Computed properties of GeSiS4 (P-4m2)

The starting structure is that of GeS2 (P4_2/nmc), with half of the Ge replaced by Si in one ordered arrangement.

Method
PBE+D3(BJ): plane-wave DFT (our DFT code), gave the structure
G0W0@PBE: many-body GW (VASP), at the PBE+D3(BJ) geometry
SevenNet-l3i5+D3(BJ): machine-learned potential, relaxed for itself

Computing times, on virtual CPUs of a shared Intel Xeon (Granite Rapids) server
Method | k-points | One run
PBE+D3(BJ) (our DFT code) | 8×8×3 | 20 s on 1 CPU
r2SCAN+rVV10 (our DFT code) | 8×8×3 | 27 s on 1 CPU
HSEsol (VASP) | 5×5×2 | not given
G0W0@PBE (VASP) | 4×4×1 | not given
SevenNet-l3i5+D3(BJ) | n/a | under 1 s on 1 CPU
One run is the wall time to compute the 6-atom cell from scratch, at fixed geometry with those k-points, plus any analysis of its bands, orbitals and charges, which differs between methods.

The G0W0@PBE gap is rough, as its k-mesh is coarse. The formation energy's elemental references include the S8 molecule.

Properties
Property | Method and value
Band gap (eV) | PBE+D3(BJ) gives 1.38, G0W0@PBE gives 2.65
Formation energy (eV/atom) | PBE+D3(BJ) gives −0.550, SevenNet-l3i5+D3(BJ) gives −0.545
Volume per atom (Å³) | PBE+D3(BJ) gives 21.27, SevenNet-l3i5+D3(BJ) gives 21.55
Mean static permittivity | PBE+D3(BJ) gives 8.6
Bulk modulus (GPa) | PBE+D3(BJ) gives 33, SevenNet-l3i5+D3(BJ) gives 28
Harmonic-mean electron mass (m_e) | PBE+D3(BJ) gives 0.424

In PBE+D3(BJ) the gap is indirect; the valence edge is mainly S p; the conduction edge is mainly Si p and S s.

Stability
At 0 K, PBE+D3(BJ) finds no imaginary vibration at the zone centre.

Structure
The crystal is tetragonal (P-4m2). Its primitive cell in POSCAR format:
GeSiS4
1.0
3.4156 0 0
0 3.4156 0
0 0 10.9372
Si S Ge
1 4 1
Direct
0 0 0.5
0 0.5 0.8682
0 0.5 0.3778
0.5 0 0.6222
0.5 0 0.1318
0.5 0.5 0

Si has 4 S at 2.17 Å; Ge has 4 S at 2.24 Å.